Relaxed structures: Ga2AlB2P5

In Ga2AlB2P5, one Ga atom in 10 (site 2 of 2) was replaced by Ge, Cd or Sn. All runs used one cell of 50 atoms, in which the atoms and the lattice relaxed.

Ge substituting for Ga (site 2 of 2) in Ga2AlB2P5 (Cm), 1 in 10, relaxed in r2SCAN:
50
Lattice="4.324 0 -7.6535 -6.0114 -8.926 -0.0371 -6.0114 8.926 -0.0371" pbc="T T T"
Ga -1.708 -5.362 -7.689
Ga -1.725 -1.804 -7.688
Ga -1.725 1.804 -7.688
Ga -1.708 5.362 -7.689
Ga 4.301 0 -7.642
P -0.934 -3.574 -6.451
P -6.941 -1.782 -6.478
P -6.941 1.782 -6.478
P -0.934 3.574 -6.451
P -0.942 0 -6.448
B 1.047 -3.56 -6.311
B -4.958 -1.802 -6.345
B 1.049 0 -6.288
B -4.958 1.802 -6.345
B 1.047 3.56 -6.311
P -4.496 -3.578 -5.368
P -4.515 0 -5.363
P -4.496 3.578 -5.368
P 1.523 -1.785 -5.331
P 1.523 1.785 -5.331
Ga -2.285 -3.586 -4.553
Ga -2.285 3.586 -4.553
Ga -2.274 -7.136 -4.536
Ge -2.274 0 -4.521
Ga -2.274 7.136 -4.536
Al -5.406 -7.146 -3.199
P -7.781 -3.576 -3.182
Al -5.432 -3.573 -3.196
P -1.76 -1.798 -3.151
P -7.794 0 -3.185
Al -5.452 0 -3.177
P -1.76 1.798 -3.151
P -7.781 3.576 -3.182
Al -5.432 3.573 -3.196
Al -5.406 7.146 -3.199
P -10.697 0 -1.967
P -4.687 -5.354 -1.939
P -4.69 -1.782 -1.933
P -4.69 1.782 -1.933
P -4.687 5.354 -1.939
B -8.785 -3.573 -1.472
B -8.785 0 -1.465
B -8.785 3.573 -1.472
B -2.78 -1.77 -1.436
B -2.78 1.77 -1.436
P -8.37 -1.788 -0.457
P -8.37 1.788 -0.457
P -2.353 -3.567 -0.426
P -2.362 0 -0.415
P -2.353 3.567 -0.426

Ge substituting for Ga (site 2 of 2) in Ga2AlB2P5 (Cm), 1 in 10, relaxed in PBEsol:
50
Lattice="4.3068 0 -7.6305 -5.9913 -8.8713 -0.0391 -5.9913 8.8713 -0.0391" pbc="T T T"
Ga 4.275 0 -7.619
P -6.913 -1.77 -6.455
P -6.913 1.77 -6.455
P -0.927 -3.553 -6.427
P -0.935 0 -6.428
P -0.927 3.553 -6.427
B 1.045 -3.539 -6.298
B -4.94 -1.789 -6.332
B 1.045 0 -6.276
B -4.94 1.789 -6.332
B 1.045 3.539 -6.298
P -4.485 -3.557 -5.376
P -4.504 0 -5.368
P -4.485 3.557 -5.376
P 1.515 -1.774 -5.337
P 1.515 1.774 -5.337
Ga -2.274 -7.092 -4.52
Ga -2.284 -3.566 -4.537
Ge -2.273 0 -4.504
Ga -2.284 3.566 -4.537
Ga -2.274 7.092 -4.52
Al -5.386 -7.103 -3.205
P -7.76 -3.554 -3.16
Al -5.413 -3.551 -3.201
P -7.777 0 -3.164
Al -5.435 0 -3.181
P -7.76 3.554 -3.16
Al -5.413 3.551 -3.201
Al -5.386 7.103 -3.205
P -1.758 -1.792 -3.128
P -1.758 1.792 -3.128
P -10.654 0 -1.96
P -4.662 -5.321 -1.931
P -4.664 -1.771 -1.927
P -4.664 1.771 -1.927
P -4.662 5.321 -1.931
B -8.754 -3.55 -1.459
B -8.755 0 -1.452
B -8.754 3.55 -1.459
B -2.768 -1.76 -1.423
B -2.768 1.76 -1.423
P -8.349 -1.776 -0.462
P -8.349 1.776 -0.462
P -2.351 -3.545 -0.428
P -2.361 0 -0.418
P -2.351 3.545 -0.428
Ga -6.019 -5.33 -0.039
Ga -6.036 -1.794 -0.039
Ga -6.036 1.794 -0.039
Ga -6.019 5.33 -0.039

Ge substituting for Ga (site 2 of 2) in Ga2AlB2P5 (Cm), 1 in 10, relaxed in HSE06:
50
Lattice="4.3128 0 -7.6572 -6.0139 -8.8756 -0.0473 -6.0139 8.8756 -0.0473" pbc="T T T"
Ga 4.286 0 -7.655
P -0.94 -3.554 -6.46
P -6.95 -1.771 -6.497
P -6.95 1.771 -6.497
P -0.94 3.554 -6.46
B -4.975 -1.786 -6.366
P -0.951 0 -6.444
B -4.975 1.786 -6.366
B 1.036 -3.541 -6.321
B 1.035 0 -6.297
B 1.036 3.541 -6.321
P -4.511 -3.556 -5.39
P -4.533 0 -5.388
P -4.511 3.556 -5.39
P 1.511 -1.776 -5.342
P 1.511 1.776 -5.342
Ga -2.295 -3.565 -4.561
Ga -2.295 3.565 -4.561
Ga -2.285 -7.094 -4.544
Ge -2.287 0 -4.517
Ga -2.285 7.094 -4.544
Al -5.416 -7.107 -3.219
P -7.787 -3.558 -3.188
Al -5.439 -3.555 -3.214
P -7.802 0 -3.191
Al -5.459 0 -3.199
P -7.787 3.558 -3.188
Al -5.439 3.555 -3.214
Al -5.416 7.107 -3.219
P -1.761 -1.789 -3.146
P -1.761 1.789 -3.146
P -4.68 -5.326 -1.954
P -10.695 0 -1.992
P -4.68 5.326 -1.954
P -4.686 -1.771 -1.948
P -4.686 1.771 -1.948
B -8.79 -3.553 -1.484
B -8.791 0 -1.478
B -8.79 3.553 -1.484
B -2.783 -1.761 -1.441
B -2.783 1.761 -1.441
P -8.38 -1.777 -0.471
P -8.38 1.777 -0.471
P -2.359 -3.547 -0.431
P -2.372 0 -0.42
P -2.359 3.547 -0.431
Ga -6.038 -5.332 -0.054
Ga -6.038 5.332 -0.054
Ga -6.054 -1.791 -0.05
Ga -6.054 1.791 -0.05

Cd substituting for Ga (site 2 of 2) in Ga2AlB2P5 (Cm), 1 in 10, relaxed in r2SCAN:
50
Lattice="4.3235 0 -7.7451 -6.0317 -8.8428 -0.0493 -6.0317 8.8428 -0.0493" pbc="T T T"
P -7.016 -1.787 -6.602
P -0.884 0 -6.615
P -7.016 1.787 -6.602
P -0.956 -3.525 -6.521
B -5.039 -1.764 -6.459
B -5.039 1.764 -6.459
P -0.956 3.525 -6.521
B 1.034 -3.552 -6.368
B 1.071 0 -6.413
B 1.034 3.552 -6.368
P -4.64 0 -5.487
P -4.531 -3.519 -5.433
P 1.512 -1.771 -5.38
P 1.512 1.771 -5.38
P -4.531 3.519 -5.433
Ga -2.295 -7.077 -4.614
Ga -2.302 -3.505 -4.604
Cd -2.322 0 -4.64
Ga -2.302 3.505 -4.604
Ga -2.295 7.077 -4.614
Al -5.459 -3.541 -3.254
Al -5.436 0 -3.279
Al -5.459 3.541 -3.254
Al -5.446 -7.068 -3.238
P -7.82 -3.541 -3.24
P -7.799 0 -3.231
P -7.82 3.541 -3.24
Al -5.446 7.068 -3.238
P -1.732 -1.837 -3.091
P -1.732 1.837 -3.091
P -4.696 -5.299 -1.953
P -4.687 -1.776 -1.985
P -10.719 0 -2.012
P -4.687 1.776 -1.985
P -4.696 5.299 -1.953
B -8.816 -3.54 -1.511
B -8.809 0 -1.52
B -8.816 3.54 -1.511
B -2.779 -1.798 -1.435
B -2.779 1.798 -1.435
P -8.393 -1.768 -0.473
P -8.393 1.768 -0.473
P -2.375 -3.554 -0.395
P -2.338 0 -0.425
P -2.375 3.554 -0.395
Ga -6.073 -5.284 -0.062
Ga -6.037 -1.76 -0.085
Ga -6.037 1.76 -0.085
Ga -6.073 5.284 -0.062
Ga -0.019 0 -0.026

Cd substituting for Ga (site 2 of 2) in Ga2AlB2P5 (Cm), 1 in 10, relaxed in PBEsol:
50
Lattice="4.3034 0 -7.7237 -6.0099 -8.7769 -0.0526 -6.0099 8.7769 -0.0526" pbc="T T T"
P -6.988 -1.773 -6.584
P -0.884 0 -6.582
P -6.988 1.773 -6.584
P -0.95 -3.499 -6.499
B -5.02 -1.754 -6.452
B -5.02 1.754 -6.452
P -0.95 3.499 -6.499
B 1.03 -3.525 -6.355
B 1.067 0 -6.397
B 1.03 3.525 -6.355
P -4.621 0 -5.497
P -4.519 -3.492 -5.442
P 1.503 -1.756 -5.386
P 1.503 1.756 -5.386
P -4.519 3.492 -5.442
Ga -2.293 -7.026 -4.6
Ga -2.302 -3.474 -4.59
Cd -2.325 0 -4.622
Ga -2.302 3.474 -4.59
Ga -2.293 7.026 -4.6
Al -5.442 -3.516 -3.262
Al -5.41 0 -3.288
Al -5.442 3.516 -3.262
Al -5.427 -7.016 -3.248
P -7.8 -3.518 -3.223
P -7.77 0 -3.211
P -7.8 3.518 -3.223
Al -5.427 7.016 -3.248
P -1.732 -1.815 -3.071
P -1.732 1.815 -3.071
P -4.662 -1.763 -1.978
P -10.669 0 -2.01
P -4.662 1.763 -1.978
P -4.672 -5.261 -1.947
P -4.672 5.261 -1.947
B -8.783 -3.514 -1.501
B -8.773 0 -1.509
B -8.783 3.514 -1.501
B -2.769 -1.783 -1.419
B -2.769 1.783 -1.419
P -8.368 -1.756 -0.48
P -8.368 1.756 -0.48
P -2.374 -3.526 -0.399
P -2.339 0 -0.427
P -2.374 3.526 -0.399
Ga -6.059 -5.244 -0.069
Ga -6.023 -1.747 -0.091
Ga -6.023 1.747 -0.091
Ga -6.059 5.244 -0.069
Ga -0.026 0 -0.031

Cd substituting for Ga (site 2 of 2) in Ga2AlB2P5 (Cm), 1 in 10, relaxed in HSE06:
50
Lattice="4.3164 0 -7.7448 -6.0294 -8.8104 -0.0536 -6.0294 8.8104 -0.0536" pbc="T T T"
P -7.014 -1.781 -6.607
P -0.884 0 -6.614
P -7.014 1.781 -6.607
P -0.954 -3.512 -6.522
B -5.042 -1.759 -6.466
B -5.042 1.759 -6.466
P -0.954 3.512 -6.522
B 1.03 -3.538 -6.369
B 1.068 0 -6.413
B 1.03 3.538 -6.369
P -4.647 0 -5.5
P -4.54 -3.506 -5.448
P 1.503 -1.764 -5.39
P 1.503 1.764 -5.39
P -4.54 3.506 -5.448
Ga -2.3 -7.05 -4.616
Ga -2.308 -3.487 -4.609
Cd -2.328 0 -4.644
Ga -2.308 3.487 -4.609
Ga -2.3 7.05 -4.616
Al -5.456 -3.53 -3.266
Al -5.433 0 -3.291
Al -5.456 3.53 -3.266
Al -5.443 -7.042 -3.249
P -7.817 -3.533 -3.231
P -7.797 0 -3.223
P -7.817 3.533 -3.231
Al -5.443 7.042 -3.249
P -1.732 -1.827 -3.077
P -1.732 1.827 -3.077
P -4.688 -5.28 -1.962
P -4.679 -1.77 -1.996
P -10.708 0 -2.024
P -4.679 1.77 -1.996
P -4.688 5.28 -1.962
B -8.813 -3.527 -1.509
B -8.807 0 -1.517
B -8.813 3.527 -1.509
B -2.78 -1.789 -1.427
B -2.78 1.789 -1.427
P -8.398 -1.762 -0.479
P -8.398 1.762 -0.479
P -2.382 -3.54 -0.397
P -2.346 0 -0.426
P -2.382 3.54 -0.397
Ga -6.074 -5.264 -0.071
Ga -6.037 -1.753 -0.096
Ga -6.037 1.753 -0.096
Ga -6.074 5.264 -0.071
Ga -0.022 0 -0.031

Sn substituting for Ga (site 2 of 2) in Ga2AlB2P5 (Cm), 1 in 10, relaxed in r2SCAN:
50
Lattice="4.3327 0 -7.6813 -6.0275 -8.9603 -0.0395 -6.0275 8.9603 -0.0395" pbc="T T T"
Ga -1.724 -5.369 -7.719
Ga 4.318 0 -7.676
Ga -1.724 5.369 -7.719
P -0.888 0 -6.595
P -0.942 -3.582 -6.472
P -6.986 -1.802 -6.519
P -6.986 1.802 -6.519
P -0.942 3.582 -6.472
B -5.006 -1.815 -6.385
B -5.006 1.815 -6.385
B 1.044 -3.584 -6.323
B 1.08 0 -6.333
B 1.044 3.584 -6.323
P -4.519 -3.587 -5.387
P 1.522 -1.792 -5.351
P -4.645 0 -5.416
P 1.522 1.792 -5.351
P -4.519 3.587 -5.387
Ga -2.286 -7.173 -4.553
Ga -2.297 -3.627 -4.566
Ga -2.297 3.627 -4.566
Ga -2.286 7.173 -4.553
Sn -2.284 0 -4.548
Al -5.396 -7.159 -3.2
P -7.805 -3.57 -3.195
Al -5.449 -3.592 -3.212
P -7.819 0 -3.195
Al -5.477 0 -3.183
P -7.805 3.57 -3.195
Al -5.449 3.592 -3.212
Al -5.396 7.159 -3.2
P -1.723 -1.906 -3.091
P -1.723 1.906 -3.091
P -4.685 -1.8 -1.965
P -10.724 0 -1.98
P -4.685 1.8 -1.965
P -4.692 -5.366 -1.938
P -4.692 5.366 -1.938
B -8.809 -3.588 -1.476
B -8.812 0 -1.476
B -8.809 3.588 -1.476
B -2.782 -1.805 -1.415
B -2.782 1.805 -1.415
P -8.397 -1.794 -0.462
P -8.397 1.794 -0.462
P -2.366 -3.593 -0.407
P -2.346 0 -0.424
P -2.366 3.593 -0.407
Ga -6.057 -1.828 -0.072
Ga -6.057 1.828 -0.072

Sn substituting for Ga (site 2 of 2) in Ga2AlB2P5 (Cm), 1 in 10, relaxed in PBEsol:
50
Lattice="4.3147 0 -7.6574 -6.0066 -8.9032 -0.0417 -6.0066 8.9032 -0.0417" pbc="T T T"
Ga 4.293 0 -7.653
P -0.882 0 -6.577
P -6.958 -1.79 -6.496
P -6.958 1.79 -6.496
P -0.935 -3.559 -6.446
B -4.987 -1.803 -6.372
B -4.987 1.803 -6.372
P -0.935 3.559 -6.446
B 1.041 -3.56 -6.308
B 1.075 0 -6.319
B 1.041 3.56 -6.308
P -4.508 -3.564 -5.394
P 1.513 -1.78 -5.357
P -4.637 0 -5.421
P 1.513 1.78 -5.357
P -4.508 3.564 -5.394
Ga -2.298 -3.603 -4.55
Ga -2.298 3.603 -4.55
Ga -2.286 -7.128 -4.536
Sn -2.281 0 -4.529
Ga -2.286 7.128 -4.536
Al -5.373 -7.115 -3.206
Al -5.431 -3.571 -3.217
P -7.785 -3.548 -3.173
P -7.798 0 -3.173
Al -5.457 0 -3.185
P -7.785 3.548 -3.173
Al -5.431 3.571 -3.217
Al -5.373 7.115 -3.206
P -1.718 -1.9 -3.066
P -1.718 1.9 -3.066
P -4.657 -1.789 -1.96
P -10.678 0 -1.973
P -4.657 1.789 -1.96
P -4.668 -5.332 -1.93
P -4.668 5.332 -1.93
B -8.777 -3.565 -1.463
B -8.779 0 -1.462
B -8.777 3.565 -1.463
B -2.769 -1.792 -1.401
B -2.769 1.792 -1.401
P -8.375 -1.783 -0.467
P -8.375 1.783 -0.467
P -2.364 -3.57 -0.409
P -2.344 0 -0.427
P -2.364 3.57 -0.409
Ga -6.042 -1.819 -0.079
Ga -6.042 1.819 -0.079
Ga -6.043 -5.334 -0.042
Ga -6.043 5.334 -0.042

Sn substituting for Ga (site 2 of 2) in Ga2AlB2P5 (Cm), 1 in 10, relaxed in HSE06:
50
Lattice="4.3404 0 -7.6752 -6.0152 -8.9608 -0.0265 -6.0152 8.9608 -0.0265" pbc="T T T"
P -0.87 0 -6.58
P -0.919 -3.581 -6.454
P -6.949 -1.799 -6.486
P -6.949 1.799 -6.486
P -0.919 3.581 -6.454
B -4.971 -1.814 -6.356
B -4.971 1.814 -6.356
B 1.061 -3.58 -6.312
B 1.092 0 -6.323
B 1.061 3.58 -6.312
P -4.5 -3.59 -5.377
P 1.526 -1.79 -5.355
P -4.614 0 -5.397
P 1.526 1.79 -5.355
P -4.5 3.59 -5.377
Ga -2.281 -3.628 -4.551
Ga -2.281 3.628 -4.551
Ga -2.27 -7.173 -4.533
Sn -2.264 0 -4.539
Ga -2.27 7.173 -4.533
Al -5.376 -7.158 -3.192
P -7.785 -3.572 -3.156
Al -5.429 -3.593 -3.203
P -7.801 0 -3.156
Al -5.458 0 -3.169
P -7.785 3.572 -3.156
Al -5.429 3.593 -3.203
Al -5.376 7.158 -3.192
P -1.724 -1.898 -3.076
P -1.724 1.898 -3.076
P -4.668 -1.8 -1.956
P -10.697 0 -1.959
P -4.668 1.8 -1.956
P -4.675 -5.367 -1.928
P -4.675 5.367 -1.928
B -8.789 -3.588 -1.443
B -2.775 -1.801 -1.399
B -8.796 0 -1.443
B -2.775 1.801 -1.399
B -8.789 3.588 -1.443
P -2.367 -3.591 -0.403
P -8.39 -1.794 -0.444
P -2.351 0 -0.42
P -8.39 1.794 -0.444
P -2.367 3.591 -0.403
Ga -6.048 -1.832 -0.065
Ga -6.048 1.832 -0.065
Ga -6.043 -5.37 -0.027
Ga -0.017 0 0.001
Ga -6.043 5.37 -0.027
